Ca3MgGe4O12 (Pm)

This crystal was modelled from CaGeO3 (Pnma) by replacing 25% of the Ca by Sr in an ordered pattern, then replacing Sr by Mg.

Structure relaxed by PBEsol in the program VASP. Also run on that structure: the hybrid HSE06 (VASP) and r2SCAN (VASP). Relaxed separately: the machine-learned potential SevenNet-l3i5.

Computing times, on virtual CPUs of a shared Intel Xeon server
Method | k-points | One run
PBEsol (VASP) | 4×3×4 | 5.2 min on 1 CPU
r2SCAN (VASP) | 4×3×4 | 4.2 min on 2 CPUs
B1WC (VASP) | 2×2×2 | 3.3 min on 16 CPUs
HSE06 (VASP) | 2×2×2 | 3.5 min on 16 CPUs
SevenNet-l3i5 | n/a | 1.2 s on 1 CPU
One run is the wall time to compute the 20-atom cell from scratch, at fixed geometry with those k-points, plus any analysis of its bands, orbitals and charges, which differs between methods.

Monoclinic, Pm (No. 6), with a = 5.196 Å, b = 7.422 Å, c = 5.277 Å, β = 90.2°
O 1b (0.574, 1/2, 0.447), 1a (0.422, 0, 0.524), 1a (0.077, 0, 0.007), 1b (0.892, 1/2, 0.986), 2c (0.708, 0.206, 0.211), 2c (0.306, 0.306, 0.805), 2c (0.205, 0.290, 0.292), 2c (0.798, 0.214, 0.705)
Mg 1b (0.494, 1/2, 0.050)
Ca 1a (0.511, 0, 0.958), 1a (0.988, 0, 0.452), 1b (0.007, 1/2, 0.545)
Ge 2c (0.999, 0.253, 0.001), 2c (0.501, 0.253, 0.500)

Ca has 8 O at 2.27 to 2.64 Å; Mg has 4 O at 2.10 to 2.16 Å; Ge has 6 O at 1.89 to 1.95 Å.

Property | Method and value
Band gap (eV) | PBEsol gives 2.49, HSE06 gives 4.14, r2SCAN gives 3.06
Formation energy (eV/atom) | PBEsol gives −2.318, SevenNet-l3i5 gives −2.159
Volume per atom (Å³) | PBEsol gives 10.17, SevenNet-l3i5 gives 10.53
Harmonic-mean electron mass (m_e) | PBEsol gives 0.489, r2SCAN gives 0.476
Harmonic-mean hole mass (m_e) | PBEsol gives 2.59, r2SCAN gives 2.57

In PBEsol the gap is indirect; the valence edge is mainly O p; the conduction edge is mainly Ge s, O p and O s.